Relaxed structures: MgGeN2

Biaxial strain was applied to MgGeN2 in the (0001) plane. Positive strain is tensile. Indices refer to the conventional cell of the ordered crystal (P3m1). The atoms and the rest of the lattice relaxed, so that the only stress is the imposed one.

MgGeN2 (P3m1), -1% biaxial strain in the (0001) plane, relaxed in PBE (Quantum ESPRESSO):
{"group": "P3m1", "cell": {"a": 3.212, "c": 5.433}, "sites": [["Ge", "1c", "2/3", "1/3", 0.0283], ["Mg", "1a", 0, 0, 0.4893], ["N", "1a", 0, 0, 0.8882], ["N", "1c", "2/3", "1/3", 0.3543]]}

MgGeN2 (P3m1), -0.5% biaxial strain in the (0001) plane, relaxed in PBE (Quantum ESPRESSO):
{"group": "P3m1", "cell": {"a": 3.228, "c": 5.421}, "sites": [["Ge", "1c", "2/3", "1/3", 0.028], ["Mg", "1a", 0, 0, 0.4885], ["N", "1a", 0, 0, 0.8885], ["N", "1c", "2/3", "1/3", 0.355]]}

MgGeN2 (P3m1), +0.5% biaxial strain in the (0001) plane, relaxed in PBE (Quantum ESPRESSO):
{"group": "P3m1", "cell": {"a": 3.26, "c": 5.396}, "sites": [["Ge", "1c", "2/3", "1/3", 0.0274], ["Mg", "1a", 0, 0, 0.487], ["N", "1a", 0, 0, 0.8891], ["N", "1c", "2/3", "1/3", 0.3565]]}

MgGeN2 (P3m1), +1% biaxial strain in the (0001) plane, relaxed in PBE (Quantum ESPRESSO):
{"group": "P3m1", "cell": {"a": 3.276, "c": 5.384}, "sites": [["Ge", "1c", "2/3", "1/3", 0.0271], ["Mg", "1a", 0, 0, 0.4864], ["N", "1a", 0, 0, 0.8893], ["N", "1c", "2/3", "1/3", 0.3572]]}

MgGeN2 (P3m1), +1% biaxial strain in the (0001) plane, other dimensions held, relaxed in PBE (Quantum ESPRESSO):
{"group": "P3m1", "cell": {"a": 3.276, "c": 5.409}, "sites": [["Ge", "1c", "2/3", "1/3", 0.0276], ["Mg", "1a", 0, 0, 0.4864], ["N", "1a", 0, 0, 0.8895], ["N", "1c", "2/3", "1/3", 0.3565]]}
